Computed properties of InGaS2 (P4/mmm)

InGaS2 was built from InGaTe2 (P4/mmm; itself made from InTe by substitution) by replacing Te by S.

PBEsol: plane-wave DFT (VASP), gave the structure
MACE-MPA-0: machine-learned potential, relaxed for itself

Computing times, on virtual CPUs of a shared server
Method | k-points | One run
PBEsol (VASP) | 9×9×7 | 37 s on 1 CPU
SCAN (VASP) | 9×9×7 | 4.9 min on 1 CPU
MACE-MPA-0 | n/a | under 1 s on 1 CPU
One run is the wall time to compute the 4-atom cell from scratch, at fixed geometry with those k-points, plus any analysis of its bands, orbitals and charges, which differs between methods.

A machine-learned potential finds that this structure, once disturbed, distorts and gains at least 68 meV per atom. The density of states is a broadened average over interpolated bands, and can be 20% or more from the value at the Fermi level itself. PBEsol: This metal's shear constants change too much with the k-mesh or smearing to give. The formation energy's elemental references include the S8 molecule. The Fermi velocity is from interpolated bands, which at times puts it 10 to 20% too low.

The crystal is tetragonal (P4/mmm). Its primitive cell in POSCAR format:
InGaS2
1.0
3.8282 0 0
0 3.8282 0
0 0 5.389
Ga In S
1 1 2
Direct
0.5 0.5 0.5
0 0 0
0 0 0.5
0.5 0.5 0

Property | PBEsol | MACE-MPA-0
Formation energy (eV/atom) | −0.431 | −0.387
Volume per atom (Å³) | 19.74 | 21.03
Bulk modulus (GPa) | 73 | 51
Density of states at E_F (states/eV per atom) | 0.36 | n/a
Highest phonon at Γ (cm⁻¹) | 249 | 228
Mean Fermi velocity (10⁵ m/s) | 8.1 | n/a

It has no band gap in PBEsol, and the states at the Fermi level are mainly S p and Ga s.

At 0 K, PBEsol finds no imaginary vibration at the zone centre, though MACE-MPA-0 finds it unstable, with imaginary vibration at the zone centre (down to 59i cm⁻¹).